Relaxed structures: CdHgOSe

Films of CdHgOSe with (100) faces were cut to different thicknesses. Each has the bulk's composition, and bare surfaces. Indices refer to the conventional cell of the ordered crystal (Pca21). The in-plane lattice was held at the bulk's, and all atoms relaxed.

The (100) surface of CdHgOSe (Pca21), 6.7 Å film, relaxed in r2SCAN:
16
Lattice="7.9785 0 0 0 6.4284 0 0 0 17.9585" pbc="T T F"
Se 6.726 0.438 6.031
Hg 1.109 0.047 6.878
O 3.156 0.483 7.188
Hg 6.872 2.681 7.278
Cd 3.122 2.541 7.682
Cd 4.973 5.821 7.742
Se 0.989 3.958 7.966
O 4.967 3.624 8.138
O 4.967 0.41 9.821
Se 0.989 0.744 9.993
Cd 4.973 2.607 10.217
Cd 3.122 5.756 10.276
Hg 6.872 5.895 10.68
O 3.156 3.697 10.771
Hg 1.109 3.262 11.081
Se 6.726 3.652 11.927

The (100) surface of CdHgOSe (Pca21), 6.7 Å film, relaxed in PBEsol:
16
Lattice="7.9189 0 0 0 6.3856 0 0 0 17.9585" pbc="T T F"
Se 6.66 0.445 6.063
Hg 1.083 0.016 6.922
O 3.143 0.492 7.083
Hg 6.846 2.662 7.312
Cd 3.104 2.517 7.636
Cd 4.912 5.792 7.752
Se 1.002 3.935 8.046
O 4.925 3.604 8.131
O 4.925 0.411 9.827
Se 1.002 0.742 9.913
Cd 4.912 2.6 10.206
Cd 3.104 5.71 10.322
Hg 6.846 5.855 10.646
O 3.143 3.684 10.876
Hg 1.083 3.209 11.037
Se 6.66 3.637 11.895

The (100) surface of CdHgOSe (Pca21), 10.0 Å film, relaxed in r2SCAN:
24
Lattice="7.9785 0 0 0 6.4284 0 0 0 21.3034" pbc="T T F"
Se 6.514 0.46 6.248
Hg 0.965 0.063 6.778
O 3.051 0.4 6.812
Cd 3.085 2.422 7.356
Hg 6.821 2.75 7.425
Se 1.049 3.938 7.899
Cd 4.635 5.78 7.91
O 4.768 3.574 8.097
O 4.793 0.425 9.906
Se 1.267 0.614 9.856
Cd 4.744 2.631 10.152
Hg 6.891 6.334 10.588
Hg 1.087 3.12 10.716
Cd 3.235 5.846 11.151
O 3.185 3.639 11.397
Se 6.711 3.828 11.448
O 3.21 0.36 13.206
Se 6.929 0.723 13.404
Cd 3.343 2.566 13.394
Cd 4.893 5.636 13.947
Hg 1.157 5.964 13.879
Hg 7.014 3.277 14.525
O 4.927 3.614 14.491
Se 1.465 3.674 15.055

The (100) surface of CdHgOSe (Pca21), 10.0 Å film, relaxed in PBEsol:
24
Lattice="7.9189 0 0 0 6.3856 0 0 0 21.3034" pbc="T T F"
Se 6.472 0.453 6.251
Hg 0.964 0.058 6.836
O 3.05 0.411 6.82
Cd 3.053 2.413 7.414
Hg 6.769 2.713 7.435
Se 1.029 3.924 7.945
Cd 4.637 5.763 7.925
O 4.749 3.563 8.116
Se 1.234 0.58 9.812
O 4.76 0.427 9.918
Cd 4.735 2.626 10.167
Hg 1.087 3.072 10.652
Hg 6.831 6.265 10.652
Cd 3.184 5.818 11.136
O 3.159 3.62 11.385
Se 6.685 3.773 11.491
O 3.17 0.37 13.188
Se 6.89 0.731 13.358
Cd 3.282 2.57 13.379
Cd 4.866 5.606 13.89
Hg 1.149 5.905 13.869
Hg 6.955 3.251 14.468
O 4.869 3.604 14.483
Se 1.447 3.645 15.052

The (100) surface of CdHgOSe (Pca21), 13.4 Å film, relaxed in r2SCAN:
32
Lattice="7.9785 0 0 0 6.4284 0 0 0 24.6484" pbc="T T F"
Se 6.546 0.425 6.267
Hg 0.996 0.043 6.792
O 3.081 0.368 6.803
Cd 3.122 2.395 7.327
Hg 6.866 2.729 7.407
Se 1.093 3.91 7.885
Cd 4.645 5.747 7.925
O 4.806 3.544 8.056
O 4.862 0.395 9.906
Se 1.41 0.58 9.926
Cd 4.796 2.601 10.106
Hg 6.982 6.416 10.516
Hg 1.17 3.126 10.692
Se 6.769 3.852 11.344
Cd 3.405 5.848 11.312
O 3.279 3.638 11.35
O 3.279 0.424 13.298
Se 6.769 0.637 13.304
Cd 3.405 2.634 13.336
Hg 1.17 6.34 13.956
Hg 6.982 3.202 14.132
Cd 4.796 5.815 14.542
O 4.862 3.609 14.742
Se 1.41 3.794 14.722
O 4.806 0.33 16.592
Cd 4.645 2.533 16.723
Se 1.093 0.695 16.763
Hg 6.866 5.943 17.241
Cd 3.122 5.609 17.322
O 3.081 3.582 17.845
Hg 0.996 3.257 17.856
Se 6.546 3.639 18.382

The (100) surface of CdHgOSe (Pca21), 13.4 Å film, relaxed in PBEsol:
32
Lattice="7.9189 0 0 0 6.3856 0 0 0 24.6484" pbc="T T F"
Se 6.5 0.426 6.28
O 3.077 0.38 6.812
Hg 0.991 0.044 6.861
Cd 3.096 2.389 7.375
Hg 6.814 2.7 7.431
Se 1.079 3.898 7.928
Cd 4.645 5.736 7.945
O 4.782 3.538 8.082
O 4.811 0.398 9.927
Se 1.373 0.54 9.878
Cd 4.77 2.593 10.127
Hg 1.177 3.067 10.625
Hg 6.913 6.363 10.596
Cd 3.332 5.82 11.306
O 3.247 3.616 11.361
Se 6.744 3.805 11.356
O 3.247 0.423 13.288
Se 6.744 0.612 13.292
Cd 3.332 2.627 13.342
Hg 1.177 6.259 14.023
Hg 6.913 3.171 14.052
Cd 4.77 5.786 14.522
O 4.811 3.59 14.721
Se 1.373 3.733 14.771
O 4.782 0.345 16.566
Se 1.079 0.705 16.72
Cd 4.645 2.543 16.704
Hg 6.814 5.893 17.217
Cd 3.096 5.582 17.273
Hg 0.991 3.237 17.788
O 3.077 3.573 17.836
Se 6.5 3.619 18.368

The (100) surface of CdHgOSe (Pca21), 16.7 Å film, relaxed in r2SCAN:
40
Lattice="7.9785 0 0 0 6.4284 0 0 0 27.9933" pbc="T T F"
Se 6.495 0.406 6.271
Hg 0.944 0.035 6.815
O 3.031 0.349 6.811
Cd 3.089 2.385 7.281
Hg 6.816 2.722 7.387
Se 1.053 3.885 7.849
Cd 4.602 5.74 7.939
O 4.76 3.534 8.031
O 4.806 0.377 9.919
Se 1.343 0.543 9.943
Cd 4.729 2.58 10.074
Hg 1.123 3.111 10.633
Hg 6.919 6.427 10.596
O 3.222 3.624 11.314
Se 6.718 3.82 11.295
Cd 3.359 5.831 11.332
O 3.214 0.41 13.307
Cd 3.35 2.614 13.29
Se 6.648 0.59 13.375
Hg 1.095 0 13.95
Hg 6.883 3.214 14.043
Se 1.33 3.804 14.618
O 4.765 3.624 14.686
Cd 4.628 5.829 14.703
O 4.756 0.41 16.679
Se 1.26 0.606 16.698
Cd 4.619 2.617 16.661
Hg 1.06 3.213 17.398
Hg 6.855 6.326 17.36
Cd 3.249 5.794 17.919
O 3.173 3.591 18.074
Se 6.635 3.758 18.05
O 3.218 0.32 19.963
Se 6.925 0.671 20.144
Cd 3.376 2.526 20.054
Hg 1.163 5.936 20.606
Cd 4.889 5.599 20.712
Hg 7.035 3.249 21.178
O 4.947 3.564 21.182
Se 1.483 3.62 21.722

The (100) surface of CdHgOSe (Pca21), 16.7 Å film, relaxed in PBEsol:
40
Lattice="7.9189 0 0 0 6.3856 0 0 0 27.9933" pbc="T T F"
Se 6.424 0.408 6.279
O 2.999 0.366 6.823
Hg 0.912 0.036 6.882
Cd 3.023 2.384 7.345
Hg 6.735 2.69 7.412
Se 1.003 3.88 7.909
Cd 4.576 5.73 7.954
O 4.707 3.53 8.058
O 4.748 0.38 9.937
Se 1.299 0.511 9.905
Cd 4.692 2.572 10.094
Hg 1.116 3.054 10.598
Hg 6.841 6.375 10.669
O 3.182 3.6 11.333
Se 6.674 3.781 11.314
Cd 3.282 5.801 11.324
O 3.197 0.405 13.299
Cd 3.303 2.601 13.303
Se 6.619 0.57 13.365
Hg 6.814 3.176 13.985
Hg 1.105 6.369 14.008
Se 1.299 3.763 14.628
O 4.722 3.598 14.695
Cd 4.615 5.794 14.691
O 4.737 0.407 16.66
Se 1.245 0.588 16.679
Cd 4.637 2.609 16.669
Hg 1.078 3.182 17.325
Hg 6.803 6.247 17.395
Cd 3.227 5.765 17.899
O 3.171 3.573 18.057
Se 6.62 3.704 18.089
O 3.212 0.337 19.935
Cd 3.343 2.537 20.04
Se 6.916 0.687 20.085
Cd 4.896 5.576 20.648
Hg 1.184 5.883 20.581
Hg 7.007 3.229 21.112
O 4.92 3.559 21.17
Se 1.495 3.601 21.714
